Relaxed structures: Al4N2PAs

In Al4N2PAs, one Al atom in 16 (site 4 of 4) was replaced by Ga, Ge or Hg. All runs used one cell of 32 atoms, in which the atoms and the lattice relaxed.

Ga substituting for Al (site 4 of 4) in Al4N2PAs (R3m), 1 in 16, relaxed in r2SCAN (VASP):
{"group": "R3m", "cell": {"a": 6.992, "c": 35.226}, "sites": [["Al", "3a", 0, 0, 0.255], ["Al", "3a", 0, 0, 0.4931], ["Al", "3a", 0, 0, 0.99], ["Al", "9b", 0.0003, 0.5002, 0.2548], ["Al", "9b", 0.0026, 0.5013, 0.99], ["Al", "9b", 0.0031, 0.5015, 0.7585], ["Al", "9b", 0.1674, 0.3347, 0.8267], ["As", "3a", 0, 0, 0.6883], ["As", "9b", 0.0005, 0.5003, 0.6894], ["Ga", "3a", 0, 0, 0.757], ["N", "3a", 0, 0, 0.4392], ["N", "3a", 0, 0, 0.9364], ["N", "9b", 0.1667, 0.3334, 0.2698], ["N", "9b", 0.1731, 0.3462, 0.773], ["P", "3a", 0, 0, 0.1892], ["P", "9b", 0, 0.5, 0.1884]]}

Ga substituting for Al (site 4 of 4) in Al4N2PAs (R3m), 1 in 16, relaxed in PBEsol (VASP):
{"group": "R3m", "cell": {"a": 6.955, "c": 35.463}, "sites": [["Al", "3a", 0, 0, 0.0109], ["Al", "3a", 0, 0, 0.507], ["Al", "3a", 0, 0, 0.7451], ["Al", "9b", 0.0012, 0.5006, 0.5068], ["Al", "9b", 0.1668, 0.3336, 0.0786], ["Al", "9b", 0.1677, 0.3355, 0.3442], ["Al", "9b", 0.1677, 0.3355, 0.574], ["As", "3a", 0, 0, 0.3109], ["As", "9b", 0.1669, 0.3338, 0.6433], ["Ga", "3a", 0, 0, 0.242], ["N", "3a", 0, 0, 0.0641], ["N", "3a", 0, 0, 0.5608], ["N", "9b", 0.0001, 0.5, 0.064], ["N", "9b", 0.0112, 0.5056, 0.5605], ["P", "3a", 0, 0, 0.8107], ["P", "9b", 0.0001, 0.5, 0.8113]]}

Ge substituting for Al (site 4 of 4) in Al4N2PAs (R3m), 1 in 16, relaxed in r2SCAN (VASP):
{"group": "R3m", "cell": {"a": 7.039, "c": 35.146}, "sites": [["Al", "3a", 0, 0, 0.0112], ["Al", "3a", 0, 0, 0.508], ["Al", "3a", 0, 0, 0.7441], ["Al", "9b", 0.0038, 0.5019, 0.01], ["Al", "9b", 0.0075, 0.5038, 0.5068], ["Al", "9b", 0.1673, 0.3347, 0.0795], ["Al", "9b", 0.1732, 0.3464, 0.5748], ["As", "3a", 0, 0, 0.3085], ["As", "9b", 0.167, 0.3339, 0.6446], ["Ge", "3a", 0, 0, 0.2366], ["N", "3a", 0, 0, 0.0647], ["N", "3a", 0, 0, 0.5616], ["N", "9b", 0.0036, 0.5018, 0.0635], ["N", "9b", 0.0415, 0.5207, 0.56], ["P", "3a", 0, 0, 0.809], ["P", "9b", 0.0001, 0.5001, 0.8128]]}

Ge substituting for Al (site 4 of 4) in Al4N2PAs (R3m), 1 in 16, relaxed in PBEsol (VASP):
{"group": "R3m", "cell": {"a": 7.016, "c": 35.298}, "sites": [["Al", "3a", 0, 0, 0.2565], ["Al", "3a", 0, 0, 0.4916], ["Al", "3a", 0, 0, 0.9883], ["Al", "9b", 0.0013, 0.5007, 0.2539], ["Al", "9b", 0.0123, 0.5062, 0.7587], ["Al", "9b", 0.1703, 0.3405, 0.323], ["Al", "9b", 0.171, 0.342, 0.8262], ["As", "3a", 0, 0, 0.6929], ["As", "9b", 0.1667, 0.3334, 0.0221], ["Ge", "3a", 0, 0, 0.7651], ["N", "3a", 0, 0, 0.4379], ["N", "3a", 0, 0, 0.9348], ["N", "9b", 0.1687, 0.3374, 0.2695], ["N", "9b", 0.1873, 0.3747, 0.7731], ["P", "3a", 0, 0, 0.1916], ["P", "9b", 0.1668, 0.3336, 0.5207]]}

Hg substituting for Al (site 4 of 4) in Al4N2PAs (R3m), 1 in 16, relaxed in r2SCAN (VASP):
{"group": "R3m", "cell": {"a": 7.002, "c": 35.64}, "sites": [["Al", "3a", 0, 0, 0.2547], ["Al", "3a", 0, 0, 0.4927], ["Al", "3a", 0, 0, 0.9894], ["Al", "9b", 0.0003, 0.5001, 0.254], ["Al", "9b", 0.005, 0.5025, 0.9886], ["Al", "9b", 0.0121, 0.506, 0.7599], ["Al", "9b", 0.1703, 0.3405, 0.8268], ["As", "3a", 0, 0, 0.6851], ["As", "9b", 0.1668, 0.3336, 0.0231], ["Hg", "3a", 0, 0, 0.7567], ["N", "3a", 0, 0, 0.4397], ["N", "3a", 0, 0, 0.9363], ["N", "9b", 0.0025, 0.5012, 0.9358], ["N", "9b", 0.1885, 0.3771, 0.775], ["P", "3a", 0, 0, 0.1911], ["P", "9b", 0.1671, 0.3341, 0.5215]]}

Hg substituting for Al (site 4 of 4) in Al4N2PAs (R3m), 1 in 16, relaxed in PBEsol (VASP):
{"group": "R3m", "cell": {"a": 6.977, "c": 35.795}, "sites": [["Al", "3a", 0, 0, 0.011], ["Al", "3a", 0, 0, 0.5074], ["Al", "3a", 0, 0, 0.7451], ["Al", "9b", 0.0071, 0.5035, 0.5067], ["Al", "9b", 0.1669, 0.3338, 0.0791], ["Al", "9b", 0.1687, 0.3374, 0.3452], ["Al", "9b", 0.1715, 0.3429, 0.5732], ["As", "3a", 0, 0, 0.3138], ["As", "9b", 0.0006, 0.5003, 0.3099], ["Hg", "3a", 0, 0, 0.2423], ["N", "3a", 0, 0, 0.064], ["N", "3a", 0, 0, 0.5605], ["N", "9b", 0.042, 0.521, 0.5587], ["N", "9b", 0.1676, 0.3352, 0.3979], ["P", "3a", 0, 0, 0.8087], ["P", "9b", 0.001, 0.5005, 0.8116]]}
